Computed properties of IrRhNiAl3 (P4mm)

The starting structure is that of NiAl (Pm-3m), with 1/3 of the Ni replaced by Rh and 1/3 of the Ni replaced by Ir in one ordered arrangement.

How was it computed?
Structure relaxed by PBE in the program VASP. Relaxed separately: the machine-learned potential PET-OMat-S.

Computing times, on virtual CPUs of a shared server
Method | k-points | One run
PBE (VASP) | 13×13×5 | 2 min on 1 CPU
PET-OMat-S | n/a | under 1 s on 1 CPU
One run is the wall time to compute the 6-atom cell from scratch, at fixed geometry with those k-points, plus any analysis of its bands, orbitals and charges, which differs between methods.

The density of states is a broadened average over interpolated bands, and can be 20% or more from the value at the Fermi level itself. The properties listed below are for a state with no moment on Ni.

What does the calculation predict?
Property | PBE | PET-OMat-S
Formation energy (eV/atom) | −0.885 | −0.886
Volume per atom (Å³) | 13.15 | 13.11
Bulk modulus (GPa) | 193 | 190
Density of states at E_F (states/eV per atom) | 0.44 | n/a
Shear modulus (GPa) | 79 | 86
Highest phonon at Γ (cm⁻¹) | 397 | 393

It has no band gap in PBE.

What is known of its stability?
At 0 K, PBE finds no imaginary vibration at the zone centre.

Where are the atoms?
Tetragonal, P4mm (No. 99), with a = 2.979 Å, c = 8.890 Å
Al 1b (1/2, 1/2, 0.823), 1b (1/2, 1/2, 0.511), 1b (1/2, 1/2, 0.165)
Ni 1a (0, 0, 0.668)
Rh 1a (0, 0, 0.994)
Ir 1a (0, 0, 0.338)